Relaxed structures: GeSi5

In GeSi5, a fraction x of the Ge atoms was replaced by C. Every composition used one cell of 12 atoms with 2 of these sites, and the atoms and the lattice relaxed.

GeSi5 (C2/m), relaxed in PBE (our DFT code):
{"group": "C2/m", "cell": {"a": 16.986, "b": 3.898, "c": 7.798, "beta": 103.27}, "sites": [["Ge", "4i", 0.2054, 0, 0.978], ["Si", "4i", 0.0401, 0.5, 0.1474], ["Si", "4i", 0.0421, 0.5, 0.6437], ["Si", "4i", 0.1226, 0, 0.1917], ["Si", "4i", 0.1238, 0, 0.6816], ["Si", "4i", 0.2085, 0, 0.4791]]}

GeSi5 (C2/m), relaxed in r2SCAN (our DFT code):
{"group": "C2/m", "cell": {"a": 16.881, "b": 3.874, "c": 7.749, "beta": 103.27}, "sites": [["Ge", "4i", 0.2058, 0, 0.9781], ["Si", "4i", 0.0404, 0.5, 0.1471], ["Si", "4i", 0.0421, 0.5, 0.6441], ["Si", "4i", 0.1231, 0, 0.191], ["Si", "4i", 0.124, 0, 0.6826], ["Si", "4i", 0.2085, 0, 0.4791]]}

GeSi5 (C2/m), relaxed in LDA (CP2K):
{"group": "C2/m", "cell": {"a": 16.699, "b": 3.833, "c": 7.668, "beta": 103.27}, "sites": [["Ge", "4i", 0.2061, 0, 0.9783], ["Si", "4i", 0.0405, 0.5, 0.147], ["Si", "4i", 0.0421, 0.5, 0.6442], ["Si", "4i", 0.1232, 0, 0.1907], ["Si", "4i", 0.1241, 0, 0.683], ["Si", "4i", 0.2085, 0, 0.4791]]}

GeCSi10 (Cm), relaxed in PBE (our DFT code):
{"group": "Cm", "cell": {"a": 16.388, "b": 3.776, "c": 7.529, "beta": 103.26}, "sites": [["C", "2a", 0.2983, 0.5, 0.0229], ["Ge", "2a", 0.2264, 0, 0.9869], ["Si", "2a", 0.0347, 0.5, 0.6461], ["Si", "2a", 0.0466, 0.5, 0.1415], ["Si", "2a", 0.1235, 0, 0.6932], ["Si", "2a", 0.1315, 0, 0.1868], ["Si", "2a", 0.2075, 0, 0.4835], ["Si", "2a", 0.2929, 0.5, 0.5231], ["Si", "2a", 0.3656, 0.5, 0.8406], ["Si", "2a", 0.3663, 0.5, 0.2745], ["Si", "2a", 0.4517, 0, 0.8617], ["Si", "2a", 0.4549, 0, 0.3391]]}

GeCSi10 (Cm), relaxed in r2SCAN (our DFT code):
{"group": "Cm", "cell": {"a": 16.306, "b": 3.753, "c": 7.493, "beta": 103.27}, "sites": [["C", "2a", 0.298, 0.5, 0.0229], ["Ge", "2a", 0.226, 0, 0.9867], ["Si", "2a", 0.0349, 0.5, 0.6464], ["Si", "2a", 0.0466, 0.5, 0.1415], ["Si", "2a", 0.1238, 0, 0.6936], ["Si", "2a", 0.1317, 0, 0.1864], ["Si", "2a", 0.2074, 0, 0.4831], ["Si", "2a", 0.2929, 0.5, 0.5231], ["Si", "2a", 0.3655, 0.5, 0.8404], ["Si", "2a", 0.3664, 0.5, 0.2748], ["Si", "2a", 0.4517, 0, 0.8618], ["Si", "2a", 0.4551, 0, 0.3394]]}

GeCSi10 (Cm), relaxed in LDA (CP2K):
{"group": "Cm", "cell": {"a": 16.125, "b": 3.71, "c": 7.412, "beta": 103.29}, "sites": [["C", "2a", 0.2975, 0.5, 0.0225], ["Ge", "2a", 0.2264, 0, 0.987], ["Si", "2a", 0.0345, 0.5, 0.6463], ["Si", "2a", 0.047, 0.5, 0.1411], ["Si", "2a", 0.1238, 0, 0.6949], ["Si", "2a", 0.1323, 0, 0.1859], ["Si", "2a", 0.2074, 0, 0.4838], ["Si", "2a", 0.2933, 0.5, 0.5233], ["Si", "2a", 0.3652, 0.5, 0.841], ["Si", "2a", 0.3661, 0.5, 0.2738], ["Si", "2a", 0.4514, 0, 0.8619], ["Si", "2a", 0.4551, 0, 0.3386]]}

CSi5 (C2/m), unstable to distortion according to a learned potential, relaxed in PBE (our DFT code):
{"group": "C2/m", "cell": {"a": 15.696, "b": 3.722, "c": 7.298, "beta": 104.01}, "sites": [["C", "4i", 0.2183, 0, 0.9825], ["Si", "4i", 0.0391, 0.5, 0.6616], ["Si", "4i", 0.0545, 0.5, 0.1357], ["Si", "4i", 0.1354, 0, 0.733], ["Si", "4i", 0.1436, 0, 0.1546], ["Si", "4i", 0.2058, 0, 0.4803]]}

CSi5 (C2/m), unstable to distortion according to a learned potential, relaxed in r2SCAN (our DFT code):
{"group": "C2/m", "cell": {"a": 15.641, "b": 3.711, "c": 7.267, "beta": 103.9}, "sites": [["C", "4i", 0.2172, 0, 0.9818], ["Si", "4i", 0.0392, 0.5, 0.6612], ["Si", "4i", 0.0541, 0.5, 0.1357], ["Si", "4i", 0.1352, 0, 0.7315], ["Si", "4i", 0.143, 0, 0.1556], ["Si", "4i", 0.2061, 0, 0.4799]]}

CSi5 (C2/m), unstable to distortion according to a learned potential, relaxed in LDA (CP2K):
{"group": "C2/m", "cell": {"a": 15.456, "b": 3.643, "c": 7.198, "beta": 104.07}, "sites": [["C", "4i", 0.2193, 0, 0.9829], ["Si", "4i", 0.0387, 0.5, 0.6618], ["Si", "4i", 0.0547, 0.5, 0.1353], ["Si", "4i", 0.1358, 0, 0.734], ["Si", "4i", 0.1443, 0, 0.1543], ["Si", "4i", 0.2053, 0, 0.4799]]}
